Relaxed structures: Ca3GeN3

One point defect at a time was put into Ca3GeN3: N vacancy; Ca vacancy. The perfect cell has 28 atoms. Its lattice was held, and the atoms relaxed.

Ca3GeN3 (R-3), relaxed in HSE06:
{"group": "R-3", "cell": {"a": 9.181, "c": 9.29}, "sites": [["Ca", "18f", 0.0463, 0.2784, 0.1763], ["Ge", "6c", 0, 0, 0.3693], ["N", "18f", 0.0424, 0.2136, 0.6952]]}

A neutral N vacancy in Ca3GeN3 (R-3), 28-atom cell, spin-polarized, relaxed in HSE06:
27
Lattice="0 -5.3005 -6.1936 4.5904 -2.6503 6.1936 -4.5904 -2.6503 6.1936" pbc="T T T"
Ge 0.004 -5.317 -2.79
Ge 0.007 -5.257 -0.342
N -1.19 -6.674 0.188
N 1.813 -5.643 0.202
Ca 0.802 -7.39 1.505
Ca -2.236 -8.37 1.594
Ca 3.78 -5.761 1.587
Ca -2.277 -5.036 1.551
Ca 1.563 -3.536 1.564
Ca -1.627 -1.753 1.686
N 0.55 -1.716 2.73
N 2.818 -7.617 2.834
N -3.416 -6.617 2.794
N -0.595 -8.914 3.405
N 3.41 -4.021 3.369
N -2.832 -3.003 3.368
Ca 2.115 -5.607 4.528
Ca -3.712 -4.871 4.514
Ca 1.527 -8.766 4.617
Ca 2.223 -2.217 4.604
Ca -1.409 -7.091 4.697
Ca -0.822 -3.166 4.681
N 0.658 -6.994 6.006
N -1.775 -4.969 5.984
N 1.212 -3.934 5.999
Ge 0.014 -5.296 6.578
Ge -0.01 -5.293 8.99

A neutral N vacancy in Ca3GeN3 (R-3), 28-atom cell, spin-polarized, relaxed in PBEsol:
27
Lattice="0 -5.2693 -6.161 4.5633 -2.6346 6.161 -4.5633 -2.6346 6.161" pbc="T T T"
Ge 0.004 -5.291 -2.758
Ge 0 -5.208 -0.316
N -1.195 -6.648 0.201
N 1.818 -5.612 0.215
Ca 0.79 -7.351 1.499
Ca -2.238 -8.318 1.578
Ca 3.765 -5.746 1.571
Ca -2.265 -4.995 1.553
Ca 1.568 -3.517 1.563
Ca -1.607 -1.736 1.666
N 0.554 -1.727 2.72
N 2.784 -7.576 2.818
N -3.384 -6.567 2.785
N 3.38 -4.011 3.344
N -2.796 -2.989 3.344
N -0.598 -8.843 3.384
Ca 2.102 -5.581 4.498
Ca -3.7 -4.83 4.501
Ca 1.514 -8.726 4.599
Ca 2.221 -2.201 4.586
Ca -1.408 -7.044 4.668
Ca -0.81 -3.138 4.654
N -1.782 -4.935 5.936
N 1.212 -3.895 5.949
N 0.663 -6.967 5.963
Ge 0.013 -5.263 6.533
Ge -0.01 -5.259 8.934

A neutral N vacancy in Ca3GeN3 (R-3), 28-atom cell, spin-polarized, relaxed in r2SCAN:
27
Lattice="0 -5.2979 -6.1927 4.5881 -2.6489 6.1927 -4.5881 -2.6489 6.1927" pbc="T T T"
Ge 0.004 -5.316 -2.781
Ge 0.003 -5.243 -0.333
N -1.193 -6.677 0.191
N 1.818 -5.64 0.204
Ca 0.796 -7.387 1.507
Ca -2.24 -8.369 1.588
Ca 3.785 -5.763 1.58
Ca -2.272 -5.027 1.558
Ca 1.57 -3.539 1.568
Ca -1.627 -1.748 1.68
N 0.552 -1.723 2.733
N 2.811 -7.613 2.834
N -3.409 -6.611 2.797
N -0.596 -8.904 3.402
N 3.405 -4.024 3.364
N -2.825 -3.003 3.366
Ca 2.109 -5.61 4.52
Ca -3.716 -4.867 4.52
Ca 1.528 -8.768 4.622
Ca 2.224 -2.212 4.607
Ca -1.412 -7.083 4.691
Ca -0.815 -3.161 4.677
N 0.66 -6.995 6.003
N -1.779 -4.965 5.978
N 1.213 -3.927 5.992
Ge 0.014 -5.293 6.577
Ge -0.01 -5.289 8.985

A neutral Ca vacancy in Ca3GeN3 (R-3), 28-atom cell, relaxed in HSE06:
27
Lattice="0 -5.3005 -6.1936 4.5904 -2.6503 6.1936 -4.5904 -2.6503 6.1936" pbc="T T T"
Ge 0.052 -5.27 -2.804
Ca -2.787 -6.256 -1.589
Ge 0.03 -5.306 -0.323
N 1.793 -5.708 0.248
N -0.512 -3.561 0.191
N -1.156 -6.543 0.383
Ca -2.202 -8.296 1.501
Ca 0.836 -7.527 1.536
Ca -2.34 -4.863 1.5
Ca 1.473 -3.462 1.492
Ca 3.74 -5.722 1.627
Ca -1.478 -1.852 1.656
N 0.643 -1.555 2.605
N 2.842 -7.576 2.892
N -3.405 -6.5 2.874
N -3.009 -3.024 3.197
N -0.593 -8.847 3.253
N 3.213 -3.947 3.306
Ca -3.573 -4.864 4.617
Ca 1.698 -2.335 4.578
Ca -1.513 -7.295 4.715
Ca 2.476 -5.733 4.725
N 0.598 -6.999 5.915
N -1.75 -5.049 6.097
Ge 0.017 -5.265 6.172
N 1.323 -4.045 6.161
Ge -0.165 -5.272 9.265

A neutral Ca vacancy in Ca3GeN3 (R-3), 28-atom cell, relaxed in PBEsol:
27
Lattice="0 -5.2693 -6.161 4.5633 -2.6346 6.161 -4.5633 -2.6346 6.161" pbc="T T T"
Ge 0.053 -5.241 -2.784
Ca -2.783 -6.231 -1.574
Ge 0.028 -5.274 -0.325
N 1.8 -5.674 0.247
N -0.52 -3.522 0.188
N -1.156 -6.518 0.386
Ca -2.198 -8.253 1.49
Ca 0.825 -7.476 1.533
Ca -2.315 -4.828 1.5
Ca 1.459 -3.462 1.495
Ca 3.732 -5.698 1.607
Ca -1.465 -1.831 1.639
N 0.648 -1.565 2.593
N 2.808 -7.534 2.875
N -3.374 -6.448 2.861
N -0.597 -8.778 3.234
N -2.966 -3.007 3.171
N 3.191 -3.945 3.287
Ca -3.576 -4.82 4.599
Ca 1.72 -2.313 4.556
Ca -1.503 -7.229 4.684
Ca 2.441 -5.705 4.69
N 0.599 -6.979 5.892
N -1.766 -5.016 6.073
N 1.332 -4.006 6.131
Ge 0.015 -5.233 6.171
Ge -0.16 -5.242 9.175

A neutral Ca vacancy in Ca3GeN3 (R-3), 28-atom cell, relaxed in r2SCAN:
27
Lattice="0 -5.2979 -6.1927 4.5881 -2.6489 6.1927 -4.5881 -2.6489 6.1927" pbc="T T T"
Ge 0.051 -5.268 -2.801
Ca -2.789 -6.261 -1.582
Ge 0.029 -5.303 -0.326
N 1.797 -5.7 0.248
N -0.518 -3.554 0.189
N -1.155 -6.544 0.384
Ca -2.203 -8.298 1.496
Ca 0.832 -7.521 1.539
Ca -2.331 -4.854 1.508
Ca 1.47 -3.472 1.5
Ca 3.749 -5.722 1.615
Ca -1.477 -1.846 1.651
N 0.646 -1.56 2.608
N 2.835 -7.574 2.889
N -3.399 -6.494 2.874
N -2.995 -3.021 3.195
N -0.597 -8.84 3.255
N 3.218 -3.956 3.307
Ca -3.591 -4.855 4.621
Ca 1.719 -2.326 4.58
Ca -1.516 -7.274 4.706
Ca 2.461 -5.736 4.716
N 0.598 -7.004 5.921
N -1.761 -5.044 6.097
Ge 0.014 -5.261 6.184
N 1.325 -4.038 6.16
Ge -0.159 -5.27 9.248
